Tetragonal LaYCu2Sb4 from first principles

The starting structure is that of LaCuSb2 (P4/nmm), with 1/2 of the La replaced by Y in one ordered arrangement.

The geometry is from PBEsol (420 eV cutoff) under symmetry constraints. Values from the machine-learned potential SevenNet-l3i5 and r2SCAN+rVV10 follow a separate relaxation.

Computing times, on virtual CPUs of a shared Intel Xeon (Granite Rapids) server
Method | k-points | One run
PBEsol | 9×9×4 | 2.2 min on 1 CPU
r2SCAN+rVV10 | 9×9×4 | 3 min on 1 CPU
SevenNet-l3i5 | n/a | under 1 s on 1 CPU
One run is the wall time to compute the 8-atom cell from scratch, at fixed geometry with those k-points, plus any analysis of its bands, orbitals and charges, which differs between methods.

The density of states is a broadened average over interpolated bands, and can be 20% or more from the value at the Fermi level itself. The k-mesh alone can make changes of about 3% in the density of states, so its trend here is hardly resolved.

Formation energy (eV/atom): PBEsol gives −0.710, SevenNet-l3i5 gives −0.678, r2SCAN+rVV10 gives −0.784
Volume per atom (Å³): PBEsol gives 22.96, SevenNet-l3i5 gives 24.09, r2SCAN+rVV10 gives 23.63
Bulk modulus (GPa): SevenNet-l3i5 gives 65
Density of states at E_F (states/eV per atom): PBEsol gives 0.31, r2SCAN+rVV10 gives 0.28

It has no band gap in PBEsol.

At 0 K, SevenNet-l3i5 finds no imaginary vibration in a supercell of 32 atoms.

The crystal is tetragonal (P4mm). Its primitive cell in fractional coordinates:
a, b, c = 4.291, 4.291, 9.977 Å; α, β, γ = 90°, 90°, 90°
Cu 0.5 0 0.5066
Cu 0 0.5 0.5066
Y 0.5 0.5 0.7453
Sb 0.5 0 0.9898
Sb 0 0.5 0.9898
Sb 0 0 0.66
Sb 0.5 0.5 0.353
La 0 0 0.2488